Relaxed structures: SrLuCuSe3

In SrLuCuSe3, one Lu atom in 6 was replaced by Y or Zr. All runs used one cell of 36 atoms, in which the atoms and the lattice relaxed.

SrLuCuSe3 (Cmcm), relaxed in HSE06:
{"group": "Cmcm", "cell": {"a": 4.061, "b": 13.542, "c": 10.47}, "sites": [["Cu", "4c", 0, 0.4723, 0.75], ["Lu", "4a", 0, 0, 0], ["Se", "4c", 0, 0.0786, 0.75], ["Se", "8f", 0, 0.3632, 0.5627], ["Sr", "4c", 0, 0.2477, 0.25]]}

Y substituting for Lu in SrLuCuSe3 (Cmcm), 1 in 6, relaxed in HSE06:
{"group": "C2/m", "cell": {"a": 13.548, "b": 12.201, "c": 10.499, "beta": 90.97}, "sites": [["Cu", "4i", 0.0276, 0.5, 0.2503], ["Cu", "8j", 0.0275, 0.1663, 0.2502], ["Lu", "2c", 0, 0, 0.5], ["Lu", "4g", 0, 0.3339, 0], ["Lu", "4h", 0, 0.3333, 0.5], ["Se", "4i", 0.0792, 0, 0.7492], ["Se", "4i", 0.1365, 0.5, 0.4404], ["Se", "4i", 0.1367, 0.5, 0.0663], ["Se", "8j", 0.0786, 0.3333, 0.7513], ["Se", "8j", 0.1366, 0.1667, 0.4401], ["Se", "8j", 0.1376, 0.1687, 0.0675], ["Sr", "4i", 0.248, 0, 0.2555], ["Sr", "8j", 0.2475, 0.3335, 0.2562], ["Y", "2a", 0, 0, 0]]}

Y substituting for Lu in SrLuCuSe3 (Cmcm), 1 in 6, relaxed in PBEsol:
{"group": "C2/m", "cell": {"a": 13.326, "b": 12.001, "c": 10.328, "beta": 90.25}, "sites": [["Cu", "4i", 0.029, 0.5, 0.2501], ["Cu", "8j", 0.0288, 0.1664, 0.25], ["Lu", "2c", 0, 0, 0.5], ["Lu", "4g", 0, 0.334, 0], ["Lu", "4h", 0, 0.3332, 0.5], ["Se", "4i", 0.0783, 0, 0.7477], ["Se", "4i", 0.1384, 0.5, 0.4388], ["Se", "4i", 0.1389, 0.5, 0.0634], ["Se", "8j", 0.0775, 0.3333, 0.7503], ["Se", "8j", 0.1386, 0.1667, 0.4384], ["Se", "8j", 0.14, 0.1692, 0.0648], ["Sr", "4i", 0.2484, 0, 0.2515], ["Sr", "8j", 0.2481, 0.3336, 0.2526], ["Y", "2a", 0, 0, 0]]}

Y substituting for Lu in SrLuCuSe3 (Cmcm), 1 in 6, relaxed in r2SCAN:
{"group": "C2/m", "cell": {"a": 13.529, "b": 12.156, "c": 10.465, "beta": 90.48}, "sites": [["Cu", "4i", 0.0286, 0.5, 0.2501], ["Cu", "8j", 0.0285, 0.1663, 0.2501], ["Lu", "2c", 0, 0, 0.5], ["Lu", "4g", 0, 0.3341, 0], ["Lu", "4h", 0, 0.3333, 0.5], ["Se", "4i", 0.0777, 0, 0.7479], ["Se", "4i", 0.1363, 0.5, 0.4386], ["Se", "4i", 0.1367, 0.5, 0.0651], ["Se", "8j", 0.0769, 0.3333, 0.7506], ["Se", "8j", 0.1364, 0.1667, 0.4383], ["Se", "8j", 0.1379, 0.1693, 0.0666], ["Sr", "4i", 0.2489, 0, 0.2529], ["Sr", "8j", 0.2485, 0.3335, 0.254], ["Y", "2a", 0, 0, 0]]}

Zr substituting for Lu in SrLuCuSe3 (Cmcm), 1 in 6, spin-polarized, relaxed in HSE06:
{"group": "C2/m", "cell": {"a": 13.548, "b": 12.152, "c": 10.438, "beta": 91.68}, "sites": [["Cu", "4i", 0.0269, 0.5, 0.7503], ["Cu", "8j", 0.0273, 0.1658, 0.7529], ["Lu", "2c", 0, 0, 0.5], ["Lu", "4g", 0, 0.3311, 0], ["Lu", "4h", 0, 0.3335, 0.5], ["Se", "4i", 0.0784, 0, 0.2478], ["Se", "4i", 0.1363, 0.5, 0.9426], ["Se", "4i", 0.1369, 0.5, 0.5685], ["Se", "8j", 0.0792, 0.3328, 0.2526], ["Se", "8j", 0.1361, 0.1649, 0.9445], ["Se", "8j", 0.1362, 0.166, 0.5695], ["Sr", "4i", 0.2462, 0, 0.7649], ["Sr", "8j", 0.2465, 0.3329, 0.7602], ["Zr", "2a", 0, 0, 0]]}

Zr substituting for Lu in SrLuCuSe3 (Cmcm), 1 in 6, spin-polarized, relaxed in PBEsol (doubtful):
{"group": "C2/m", "cell": {"a": 13.335, "b": 11.924, "c": 10.255, "beta": 90.89}, "sites": [["Cu", "4i", 0.0282, 0.5, 0.7499], ["Cu", "8j", 0.0289, 0.1645, 0.7529], ["Lu", "2c", 0, 0, 0.5], ["Lu", "4g", 0, 0.331, 0], ["Lu", "4h", 0, 0.3335, 0.5], ["Se", "4i", 0.0778, 0, 0.2474], ["Se", "4i", 0.1381, 0.5, 0.941], ["Se", "4i", 0.1394, 0.5, 0.5649], ["Se", "8j", 0.0777, 0.332, 0.2514], ["Se", "8j", 0.1383, 0.1628, 0.9426], ["Se", "8j", 0.1385, 0.166, 0.5661], ["Sr", "4i", 0.2485, 0, 0.7575], ["Sr", "8j", 0.2457, 0.3327, 0.7572], ["Zr", "2a", 0, 0, 0]]}

Zr substituting for Lu in SrLuCuSe3 (Cmcm), 1 in 6, spin-polarized, relaxed in r2SCAN:
{"group": "C2/m", "cell": {"a": 13.53, "b": 12.105, "c": 10.399, "beta": 91.17}, "sites": [["Cu", "4i", 0.0281, 0.5, 0.7499], ["Cu", "8j", 0.0284, 0.1654, 0.7528], ["Lu", "2c", 0, 0, 0.5], ["Lu", "4g", 0, 0.3311, 0], ["Lu", "4h", 0, 0.3336, 0.5], ["Se", "4i", 0.077, 0, 0.2481], ["Se", "4i", 0.1361, 0.5, 0.9407], ["Se", "4i", 0.137, 0.5, 0.5668], ["Se", "8j", 0.0774, 0.3328, 0.2519], ["Se", "8j", 0.1362, 0.166, 0.5679], ["Se", "8j", 0.1365, 0.1655, 0.9421], ["Sr", "4i", 0.2475, 0, 0.7619], ["Sr", "8j", 0.2472, 0.3329, 0.7575], ["Zr", "2a", 0, 0, 0]]}
